Relaxed structures: MgCu2HfTe4

In MgCu2HfTe4, a fraction x of the Cu atoms was replaced by Ag. Every composition used one cell of 8 atoms with 2 of these sites, and the atoms and the lattice relaxed.

MgCuAgHfTe4 (I-4), relaxed in PBEsol (our DFT code):
{"group": "I-4", "cell": {"a": 6.31, "c": 12.302}, "sites": [["Ag", "2d", 0, 0.5, 0.75], ["Cu", "2c", 0, 0.5, 0.25], ["Hf", "2b", 0, 0, 0.5], ["Mg", "2a", 0, 0, 0], ["Te", "8g", 0.2314, 0.2585, 0.3678]]}

MgCuAgHfTe4 (I-4), relaxed in r2SCAN+D3(BJ) (our DFT code):
{"group": "I-4", "cell": {"a": 6.338, "c": 12.347}, "sites": [["Ag", "2d", 0, 0.5, 0.75], ["Cu", "2c", 0, 0.5, 0.25], ["Hf", "2b", 0, 0, 0.5], ["Mg", "2a", 0, 0, 0], ["Te", "8g", 0.2318, 0.2602, 0.3697]]}

MgCuAgHfTe4 (I-4), relaxed in optB88-vdW (CP2K):
{"group": "I-4", "cell": {"a": 6.434, "c": 12.656}, "sites": [["Ag", "2d", 0, 0.5, 0.75], ["Cu", "2c", 0, 0.5, 0.25], ["Hf", "2b", 0, 0, 0.5], ["Mg", "2a", 0, 0, 0], ["Te", "8g", 0.2298, 0.2576, 0.3716]]}

MgAg2HfTe4 (I-42m), relaxed in PBEsol (our DFT code):
{"group": "I-42m", "cell": {"a": 6.413, "c": 12.584}, "sites": [["Ag", "4d", 0, 0.5, 0.25], ["Hf", "2b", 0, 0, 0.5], ["Mg", "2a", 0, 0, 0], ["Te", "8i", 0.2446, 0.2446, 0.3742]]}
